Computed properties of Cs2NaGaCl6 (P4/mmm)

Cs2NaGaCl6 was modelled from Cs2LiGaCl6 (P4/mmm; itself made from CsPbBr3 by substitution) by replacing Li by Na.

Method
Structure relaxed by PBEsol in the program GPAW. Relaxed separately: the machine-learned potential PET-OMat-S.

Computing times, on virtual CPUs of a shared server
Method | k-points | One run
PBEsol (GPAW) | 6×6×3 | 3.9 min on 2 CPUs
PET-OMat-S | n/a | under 1 s on 1 CPU
One run is the wall time to compute the 10-atom cell from scratch, at fixed geometry with those k-points, plus any analysis of its bands, orbitals and charges, which differs between methods.

A machine-learned potential finds that this structure, once disturbed, distorts and gains at least 109 meV per atom.

Structure
The crystal is tetragonal (P4/mmm). Its primitive cell in extended XYZ format, in Å:
10
Lattice="5.1505 0 0 0 5.1505 0 0 0 10.3465" pbc="T T T"
Na 2.575 2.575 5.173
Cl 2.575 0 0
Cl 0 2.575 0
Cl 2.575 2.575 8.133
Cl 2.575 0 5.173
Cl 0 2.575 5.173
Cl 2.575 2.575 2.214
Ga 2.575 2.575 0
Cs 0 0 7.483
Cs 0 0 2.863

Na has 6 Cl at 2.58 to 2.96 Å; Ga has 6 Cl at 2.21 to 2.58 Å.

Properties
Property | PBEsol | PET-OMat-S
Band gap (eV) | 0.77 | n/a
Formation energy (eV/atom) | −1.626 | −1.715
Volume per atom (Å³) | 27.45 | 30.01
Bulk modulus (GPa) | n/a | 16
Harmonic-mean electron mass (m_e) | 0.606 | n/a
Harmonic-mean hole mass (m_e) | 1.69 | n/a

In PBEsol the gap is indirect; the valence edge is mainly Cl p; the conduction edge is mainly Ga s and Cl p.

Stability
At 0 K, PET-OMat-S finds it unstable, with imaginary vibration at the zone centre (down to 193i cm⁻¹).